Computed properties of Pt3Ni3Mg2 (Pmmm)

Pt3Ni3Mg2 was modelled from Pt3Ni3Zn2 (Pmmm) by replacing Zn by Mg.

How was it computed?
The geometry is from r2SCAN (our DFT code, 500 eV cutoff) under symmetry constraints. Values from the hybrid HSE06 (our DFT code) and PBEsol (our DFT code) follow a separate relaxation.

Computing times, on virtual CPUs of a shared AMD EPYC server
Method | k-points | One run
r2SCAN (our DFT code) | 11×11×6 | 2.5 min on 2 CPUs
PBEsol (our DFT code) | 11×11×6 | 1.9 min on 1 CPU
mBEEF (VASP) | 11×11×6 | not given
r2SCAN (our DFT code, second run) | 11×11×6 | 1.8 min on 2 CPUs
HSE06 (our DFT code) | 9×9×5 | 94 s on 16 CPUs
PBEsol+DMFT (w2dynamics) | 10×10×6 | not given
One run is the wall time to compute the 8-atom cell from scratch, at fixed geometry with those k-points, plus any analysis of its bands, orbitals and charges, which differs between methods. DMFT's k-points and times are for primitive cells, which can have fewer atoms, and one run covers its bands and all the iterations of its loop.

r2SCAN tends to overstate a metal's moments. HSE06 tends to make a metal's bands too wide and its moments too large, so a GGA is often nearer to measurement. The density of states is a broadened average over interpolated bands, and can be 20% or more from the value at the Fermi level itself. Bulk Pt3Ni3Mg2 was computed with parallel spins. At its relaxed geometry under PBEsol, one antiparallel start ends within 15 meV per magnetic atom, so the true order is left open. That test may not hold for r2SCAN, which finds much larger moments.

Where are the atoms?
The crystal is orthorhombic, Pmmm (No. 47), with a = 3.851 Å, b = 3.884 Å, c = 7.279 Å. Its sites are Ni 1a (0, 0, 0), 2s (1/2, 0, 0.242); Mg 2r (0, 1/2, 0.247); Pt 1c (0, 0, 1/2), 1f (1/2, 1/2, 0), 1h (1/2, 1/2, 1/2).

What is known of its stability?
At 0 K, PBEsol finds no imaginary vibration at the zone centre.

What does the calculation predict?
Property | r2SCAN | HSE06 | PBEsol
Formation energy (eV/atom) | −0.408 | −0.576 | −0.355
Spin moment per atom (μB) | 0.32 | 0.34 | 0.25
Volume per atom (Å³) | 13.61 | 14.18 | 13.40
Bulk modulus (GPa) | 173 | n/a | 178
Density of states at E_F (states/eV per atom) | 0.61 | 0.28 | 0.96
Shear modulus (GPa) | 79 | n/a | 79

It has no band gap in r2SCAN, and the states at the Fermi level are mainly Ni d and Pt d. It has none in HSE06 either. The machine-learned potential SevenNet-0 disagrees on the shear modulus, giving 42 GPa. Dynamical mean-field theory (PBEsol+DMFT in w2dynamics; U = 8.5 eV and J = 0.93 eV on Ni d) describes the paramagnet at 600 K. Such results depend on U and J. The paramagnet is a Fermi liquid. It has a mass enhancement of 2.1 and no large unscreened d moment.